Relaxed structures: Mn5Co6Ge

A uniaxial stress strained Mn5Co6Ge along [001]. Positive strain is tensile. Indices refer to the conventional cell of the ordered crystal (Immm). The atoms and the rest of the lattice relaxed, so that the only stress is the imposed one.

Mn5Co6Ge (Immm), -2% uniaxial strain along [001], spin-polarized, relaxed in PBEsol:
{"group": "Immm", "cell": {"a": 3.978, "b": 5.702, "c": 11.715}, "sites": [["Co", "4h", 0, 0.2533, 0.5], ["Co", "8l", 0, 0.2486, 0.1676], ["Ge", "2d", 0, 0.5, 0], ["Mn", "2a", 0, 0, 0], ["Mn", "4i", 0, 0, 0.3335], ["Mn", "4j", 0, 0.5, 0.3334]]}

Mn5Co6Ge (Immm), -2% uniaxial strain along [001], spin-polarized, relaxed in r2SCAN:
{"group": "Immm", "cell": {"a": 4.013, "b": 5.748, "c": 11.82}, "sites": [["Co", "4h", 0, 0.2517, 0.5], ["Co", "8l", 0, 0.2497, 0.1671], ["Ge", "2d", 0, 0.5, 0], ["Mn", "2a", 0, 0, 0], ["Mn", "4i", 0, 0, 0.3335], ["Mn", "4j", 0, 0.5, 0.3334]]}

Mn5Co6Ge (Immm), -1% uniaxial strain along [001], spin-polarized, relaxed in PBEsol:
{"group": "Immm", "cell": {"a": 3.977, "b": 5.669, "c": 11.835}, "sites": [["Co", "4h", 0, 0.253, 0.5], ["Co", "8l", 0, 0.2487, 0.1677], ["Ge", "2d", 0, 0.5, 0], ["Mn", "2a", 0, 0, 0], ["Mn", "4i", 0, 0, 0.3333], ["Mn", "4j", 0, 0.5, 0.3334]]}

Mn5Co6Ge (Immm), -1% uniaxial strain along [001], spin-polarized, relaxed in r2SCAN:
{"group": "Immm", "cell": {"a": 4.013, "b": 5.718, "c": 11.94}, "sites": [["Co", "4h", 0, 0.2514, 0.5], ["Co", "8l", 0, 0.2497, 0.1671], ["Ge", "2d", 0, 0.5, 0], ["Mn", "2a", 0, 0, 0], ["Mn", "4i", 0, 0, 0.3334], ["Mn", "4j", 0, 0.5, 0.3334]]}

Mn5Co6Ge (Immm), +1% uniaxial strain along [001], spin-polarized, relaxed in PBEsol:
{"group": "Immm", "cell": {"a": 3.976, "b": 5.611, "c": 12.074}, "sites": [["Co", "4h", 0, 0.2524, 0.5], ["Co", "8l", 0, 0.2488, 0.1678], ["Ge", "2d", 0, 0.5, 0], ["Mn", "2a", 0, 0, 0], ["Mn", "4i", 0, 0, 0.3331], ["Mn", "4j", 0, 0.5, 0.3334]]}

Mn5Co6Ge (Immm), +1% uniaxial strain along [001], spin-polarized, relaxed in r2SCAN:
{"group": "Immm", "cell": {"a": 4.013, "b": 5.665, "c": 12.182}, "sites": [["Co", "4h", 0, 0.2508, 0.5], ["Co", "8l", 0, 0.2497, 0.1672], ["Ge", "2d", 0, 0.5, 0], ["Mn", "2a", 0, 0, 0], ["Mn", "4i", 0, 0, 0.3331], ["Mn", "4j", 0, 0.5, 0.3333]]}

Mn5Co6Ge (Immm), +2% uniaxial strain along [001], spin-polarized, relaxed in PBEsol:
{"group": "Immm", "cell": {"a": 3.975, "b": 5.585, "c": 12.194}, "sites": [["Co", "4h", 0, 0.2522, 0.5], ["Co", "8l", 0, 0.2488, 0.1679], ["Ge", "2d", 0, 0.5, 0], ["Mn", "2a", 0, 0, 0], ["Mn", "4i", 0, 0, 0.3329], ["Mn", "4j", 0, 0.5, 0.3334]]}

Mn5Co6Ge (Immm), +2% uniaxial strain along [001], spin-polarized, relaxed in r2SCAN:
{"group": "Immm", "cell": {"a": 4.013, "b": 5.641, "c": 12.302}, "sites": [["Co", "4h", 0, 0.2506, 0.5], ["Co", "8l", 0, 0.2498, 0.1672], ["Ge", "2d", 0, 0.5, 0], ["Mn", "2a", 0, 0, 0], ["Mn", "4i", 0, 0, 0.333], ["Mn", "4j", 0, 0.5, 0.3332]]}

Mn5Co6Ge (Immm), +2% uniaxial strain along [001], other dimensions held, spin-polarized, relaxed in PBEsol:
{"group": "Immm", "cell": {"a": 3.977, "b": 5.639, "c": 12.194}, "sites": [["Co", "4h", 0, 0.2524, 0.5], ["Co", "8l", 0, 0.2487, 0.1679], ["Ge", "2d", 0, 0.5, 0], ["Mn", "2a", 0, 0, 0], ["Mn", "4i", 0, 0, 0.333], ["Mn", "4j", 0, 0.5, 0.3334]]}

Mn5Co6Ge (Immm), +2% uniaxial strain along [001], other dimensions held, spin-polarized, relaxed in r2SCAN:
{"group": "Immm", "cell": {"a": 4.013, "b": 5.691, "c": 12.302}, "sites": [["Co", "4h", 0, 0.2506, 0.5], ["Co", "8l", 0, 0.2498, 0.1672], ["Ge", "2d", 0, 0.5, 0], ["Mn", "2a", 0, 0, 0], ["Mn", "4i", 0, 0, 0.333], ["Mn", "4j", 0, 0.5, 0.3333]]}
